Monoclinic Ce2Ni2Al3Si5 from first principles

This crystal was derived from CeNiAl4 (Cmcm) by replacing 62.5% of the Al by Si in an ordered pattern.

How was it computed?
r2SCAN: meta-GGA DFT (our DFT code), gave the structure
HSE06: hybrid DFT (our DFT code), relaxed for itself
PBEsol: plane-wave DFT (our DFT code), relaxed for itself

Computing times, on virtual CPUs of a shared AMD EPYC server
Method | k-points | One run
r2SCAN (our DFT code) | 8×5×8 | 4.3 min on 2 CPUs
r2SCAN (GPAW) | 8×5×8 | not given
PBEsol (our DFT code) | 8×5×8 | 87 s on 2 CPUs
OFR2 (VASP) | 8×5×8 | not given
r2SCAN (our DFT code, second run) | 8×5×8 | 7.2 min on 1 CPU
HSEsol+SOC (our DFT code) | 8×5×8 | 74 min on 16 CPUs
HSE06 (our DFT code) | 8×5×8 | 7.7 min on 16 CPUs
One run is the wall time to compute the 12-atom cell from scratch, at fixed geometry with those k-points, plus any analysis of its bands, orbitals and charges, which differs between methods.

The properties listed below are for a state with no moment on Ni. HSE06 tends to make a metal's bands too wide and its moments too large, so a GGA is often nearer to measurement. The density of states is a broadened average over interpolated bands, and can be 20% or more from the value at the Fermi level itself. A review of the runs doubts the density of states, as the average over energy may be far from the value at the Fermi level itself, and can even change the other way.

Where are the atoms?
data_Ce2Ni2Al3Si5
_symmetry_space_group_name_H-M 'Cm'
_symmetry_Int_Tables_number 8
_cell_length_a 15.883
_cell_length_b 3.9
_cell_length_c 6.349
_cell_angle_alpha 90
_cell_angle_beta 90.58
_cell_angle_gamma 90
loop_
_atom_site_label
_atom_site_fract_x
_atom_site_fract_y
_atom_site_fract_z
Si1 0.0005 0 0.4945
Si2 0.9915 0 0.006
Al1 0.4218 0 0.2429
Al2 0.5767 0 0.7513
Si3 0.805 0 0.4506
Si4 0.1908 0 0.5574
Si5 0.2022 0 0.9508
Al3 0.8124 0 0.054
Ni1 0.2756 0 0.2677
Ni2 0.722 0 0.7487
Ce1 0.6072 0 0.2473
Ce2 0.3942 0 0.7287

What does the calculation predict?
Formation energy (eV/atom): r2SCAN gives −0.493, HSE06 gives −0.537, PBEsol gives −0.561
Volume per atom (Å³): r2SCAN gives 16.39, HSE06 gives 16.14, PBEsol gives 16.05
Density of states within 0.4 eV of E_F (states/eV per atom): r2SCAN gives 0.81, HSE06 gives 0.49, PBEsol gives 0.93

It has no band gap in r2SCAN. It has none in HSEsol+SOC or HSE06 either.

What is known of its stability?
At 0 K, the machine-learned potential PET-OMat-S finds no imaginary vibration in a supercell of 48 atoms. Its r2SCAN energy of mixing from CeNiAl4 and CeNiSi4 in the Cmcm structure is −28 meV/atom.